Relaxed structures: RhSb3Se3S5

In RhSb3Se3S5, every Rh atom was replaced by Co or Ir. Each began in the structure of RhSb3Se3S5, and the atoms and the lattice relaxed within its symmetry.

RhSb3Se3S5 (Cm), relaxed in r2SCAN+rVV10 (VASP):
{"group": "Cm", "cell": {"a": 12.604, "b": 7.349, "c": 7.351, "beta": 124.99}, "sites": [["Rh", "2a", 0.0013, 0, 0.0021], ["S", "2a", 0.2352, 0, 0.2319], ["S", "4b", 0.0018, 0.2314, 0.7701], ["S", "4b", 0.4998, 0.2686, 0.2304], ["Sb", "2a", 0.0007, 0.5, 0.9992], ["Sb", "4b", 0.2501, 0.2481, 0.4972], ["Se", "2a", 0.2364, 0, 0.7584], ["Se", "2a", 0.2575, 0.5, 0.7736], ["Se", "2a", 0.2655, 0.5, 0.2395]]}

CoSb3Se3S5 (Cm), relaxed in rev-vdW-DF2 (VASP) (doubtful: the cells may differ in a second way, such as a distortion that only some of them made, so their differences needn't come from the stated change):
{"group": "Cm", "cell": {"a": 11.626, "b": 7.333, "c": 8.626, "beta": 132.32}, "sites": [["Co", "2a", 0.002, 0, 0.0041], ["S", "2a", 0.2677, 0, 0.2931], ["S", "4b", 0.0448, 0.2196, 0.8555], ["S", "4b", 0.4575, 0.2788, 0.1474], ["Sb", "2a", 0.0011, 0.5, 0.9998], ["Sb", "4b", 0.2507, 0.2486, 0.4976], ["Se", "2a", 0.1865, 0, 0.6691], ["Se", "2a", 0.22, 0.5, 0.7044], ["Se", "2a", 0.3168, 0.5, 0.3286]]}

IrSb3Se3S5 (Cm), relaxed in rev-vdW-DF2 (VASP):
{"group": "Cm", "cell": {"a": 12.427, "b": 7.438, "c": 7.297, "beta": 123.63}, "sites": [["Ir", "2a", 0.0013, 0, 0.002], ["S", "2a", 0.2341, 0, 0.2245], ["S", "4b", 0.0045, 0.2283, 0.7707], ["S", "4b", 0.4977, 0.2717, 0.2309], ["Sb", "2a", 0.0008, 0.5, 0.9998], ["Sb", "4b", 0.2503, 0.2483, 0.4974], ["Se", "2a", 0.2334, 0, 0.762], ["Se", "2a", 0.2561, 0.5, 0.7775], ["Se", "2a", 0.2694, 0.5, 0.2363]]}
